Relaxed structures: Ta6WMo

The Mo and W atoms of Ta6WMo were arranged in different patterns on the sites that they share. All patterns used one cell of 16 atoms with 4 of these sites, and the atoms and the lattice relaxed.

Ta6WMo (Fmmm), relaxed in r2SCAN (VASP):
{"group": "Fmmm", "cell": {"a": 6.498, "b": 6.504, "c": 13.213}, "sites": [["Mo", "4b", 0, 0, 0.5], ["Ta", "8i", 0, 0, 0.2488], ["Ta", "16j", 0.25, 0.25, 0.1198], ["W", "4a", 0, 0, 0]]}

Ta6WMo (Fmmm), relaxed in PBEsol (Quantum ESPRESSO):
{"group": "Fmmm", "cell": {"a": 6.443, "b": 6.449, "c": 13.103}, "sites": [["Mo", "4b", 0, 0, 0.5], ["Ta", "8i", 0, 0, 0.2491], ["Ta", "16j", 0.25, 0.25, 0.1202], ["W", "4a", 0, 0, 0]]}

Ta6WMo (Cmmm), relaxed in r2SCAN (VASP):
{"group": "Cmmm", "cell": {"a": 6.499, "b": 13.216, "c": 3.251}, "sites": [["Mo", "2b", 0, 0.5, 0], ["Ta", "4i", 0, 0.2487, 0], ["Ta", "8q", 0.2488, 0.3803, 0.5], ["W", "2a", 0, 0, 0]]}

Ta6WMo (Cmmm), relaxed in PBEsol (Quantum ESPRESSO):
{"group": "Cmmm", "cell": {"a": 6.442, "b": 13.103, "c": 3.224}, "sites": [["Mo", "2b", 0, 0.5, 0], ["Ta", "4i", 0, 0.2488, 0], ["Ta", "8q", 0.2487, 0.3798, 0.5], ["W", "2a", 0, 0, 0]]}

Ta6WMo (Pmmm), relaxed in r2SCAN (VASP):
{"group": "Pmmm", "cell": {"a": 3.249, "b": 6.503, "c": 6.607}, "sites": [["Mo", "1a", 0, 0, 0], ["Ta", "1c", 0, 0, 0.5], ["Ta", "1g", 0, 0.5, 0.5], ["Ta", "4v", 0.5, 0.2493, 0.2395], ["W", "1e", 0, 0.5, 0]]}

Ta6WMo (Pmmm), relaxed in PBEsol (Quantum ESPRESSO):
{"group": "Pmmm", "cell": {"a": 3.221, "b": 6.449, "c": 6.551}, "sites": [["Mo", "1a", 0, 0, 0], ["Ta", "1c", 0, 0, 0.5], ["Ta", "1g", 0, 0.5, 0.5], ["Ta", "4v", 0.5, 0.2492, 0.2404], ["W", "1e", 0, 0.5, 0]]}
